Relaxed structures: Sn3GeSe4

In Sn3GeSe4, one Se atom in 16 (site 1 of 4) was replaced by Te or Bi. All runs used one cell of 32 atoms, in which the atoms and the lattice relaxed.

Sn3GeSe4 (Pm), relaxed in r2SCAN+rVV10:
{"group": "Pm", "cell": {"a": 4.59, "b": 4.036, "c": 11.35, "beta": 90.14}, "sites": [["Ge", "1b", 0.2359, 0.5, 0.7612], ["Se", "1a", 0.0914, 0, 0.2386], ["Se", "1a", 0.5931, 0, 0.7432], ["Se", "1b", 0.1218, 0.5, 0.5412], ["Se", "1b", 0.5883, 0.5, 0.0289], ["Sn", "1a", 0.7216, 0, 0.505], ["Sn", "1a", 0.9894, 0, 0.9955], ["Sn", "1b", 0.4934, 0.5, 0.2665]]}

Te substituting for Se (site 1 of 4) in Sn3GeSe4 (Pm), 1 in 16, relaxed in r2SCAN+rVV10:
32
Lattice="-9.1852 0 -0.0107 -4.5926 -8.1092 -0.0054 4.5271 0 11.43" pbc="T T T"
Sn -0.036 0 0.022
Se -11.071 -6.082 0.334
Se -6.478 -2.028 0.339
Se -6.479 -6.076 0.361
Se -1.886 -2.033 0.366
Se -8.768 -4.057 2.724
Se -4.176 -4.052 2.729
Se -4.163 0 2.726
Se 0.416 0 2.78
Sn -6.919 -6.077 3.049
Sn -2.335 -6.075 3.04
Sn -6.928 -2.034 3.035
Sn -2.327 -2.032 3.054
Sn -5.827 0 5.642
Sn -5.92 -4.051 5.748
Sn -1.327 -4.058 5.754
Sn -1.329 0 5.782
Se -8.633 -6.066 6.133
Se -4.041 -2.044 6.138
Se -4.099 -6.069 6.171
Se 0.494 -2.04 6.177
Se -6.523 -4.074 8.463
Se -1.931 -4.035 8.468
Se -1.932 0 8.488
Te 2.726 0 8.544
Ge -8.169 -6.099 8.64
Ge -3.577 -2.01 8.645
Ge -3.64 -5.958 8.668
Ge 0.953 -2.152 8.673
Sn -4.701 -4.056 11.398
Sn -0.108 -4.054 11.403
Sn -0.114 0 11.395

Te substituting for Se (site 1 of 4) in Sn3GeSe4 (Pm), 1 in 16, relaxed in rVV10:
32
Lattice="-9.1461 0 -0.0088 -4.5731 -8.3795 -0.0044 4.5051 0 11.7634" pbc="T T T"
Sn -9.207 -4.19 0
Sn -4.634 -4.19 0.005
Sn -0.038 0 0.084
Se -11.106 -6.285 0.311
Se -6.525 -6.281 0.338
Se -6.533 -2.095 0.316
Se -1.951 -2.098 0.342
Se -8.809 -4.191 2.828
Se -4.236 -4.188 2.833
Se -4.228 0 2.823
Se 0.34 0 2.912
Sn -6.908 -6.283 3.095
Sn -2.336 -6.274 3.089
Sn -6.909 -2.105 3.085
Sn -2.335 -2.097 3.1
Sn -5.872 -4.185 5.949
Sn -5.809 0 5.859
Sn -1.299 -4.194 5.953
Sn -1.295 0 5.984
Se -8.534 -6.277 6.291
Se -4 -6.271 6.328
Se -3.96 -2.103 6.296
Se 0.573 -2.109 6.332
Se -6.421 -4.21 8.737
Se -1.848 -4.17 8.742
Se -1.85 0 8.766
Te 2.767 0 8.832
Ge -8.113 -6.307 8.866
Ge -3.609 -6.148 8.892
Ge 0.964 -2.231 8.896
Ge -3.54 -2.073 8.87
Sn -0.134 0 11.752

Bi substituting for Se (site 1 of 4) in Sn3GeSe4 (Pm), 1 in 16, relaxed in r2SCAN+rVV10:
32
Lattice="-9.1226 0 0.042 -4.5613 -8.0985 0.021 4.4278 0 11.4757" pbc="T T T"
Sn -0.057 0 0.089
Se -11.054 -6.091 0.399
Se -6.458 -6.06 0.416
Se -6.493 -2.007 0.378
Se -1.897 -2.039 0.395
Se -4.179 0 2.725
Se -4.183 -4.052 2.771
Se -8.745 -4.047 2.792
Se 0.395 0 2.86
Sn -6.909 -6.069 3.101
Sn -2.31 -6.074 3.083
Sn -6.871 -2.025 3.104
Sn -2.347 -2.03 3.08
Sn -5.918 -4.058 5.828
Sn -1.357 -4.04 5.807
Sn -5.868 0 5.793
Sn -1.307 0 5.798
Se -8.59 -6.057 6.141
Se -4.029 -2.042 6.12
Se -4.067 -6.052 6.248
Se 0.495 -2.047 6.227
Se -1.972 0 8.518
Ge -8.202 -6.147 8.634
Se -6.514 -4.119 8.575
Se -1.953 -3.979 8.554
Ge -3.64 -1.951 8.613
Ge 0.951 -2.209 8.73
Bi 2.767 0 8.718
Ge -3.61 -5.889 8.751
Sn -0.207 0 11.444
Sn -4.761 -4.076 11.499
Sn -0.2 -4.023 11.478

Bi substituting for Se (site 1 of 4) in Sn3GeSe4 (Pm), 1 in 16, relaxed in rVV10:
32
Lattice="-9.1017 0 0.0819 -4.5509 -8.3714 0.0409 4.3689 0 11.7814" pbc="T T T"
Sn -9.224 -4.212 0.102
Sn -4.673 -4.16 0.061
Sn -0.101 0 0.146
Se -11.156 -6.304 0.405
Se -6.543 -6.265 0.418
Se -6.605 -2.067 0.364
Se -1.992 -2.107 0.377
Se -4.276 0 2.837
Se -8.83 -4.188 2.944
Se -4.279 -4.183 2.903
Se 0.293 0 2.986
Sn -2.348 -6.277 3.134
Sn -2.385 -2.096 3.142
Sn -6.935 -6.276 3.183
Sn -6.898 -2.094 3.175
Sn -5.886 -4.192 6.047
Sn -1.335 -4.179 6.006
Sn -5.849 0 6.012
Sn -1.282 0 5.99
Se -8.514 -6.269 6.334
Se -3.963 -2.103 6.293
Se -3.986 -6.256 6.414
Se 0.564 -2.116 6.374
Se -1.873 -4.117 8.833
Se -1.88 0 8.786
Ge -8.151 -6.369 8.896
Se -6.423 -4.254 8.874
Ge -3.6 -2.003 8.855
Ge -3.598 -6.07 8.992
Ge 0.953 -2.302 8.951
Bi 2.779 0 8.987
Sn -0.306 0 11.784
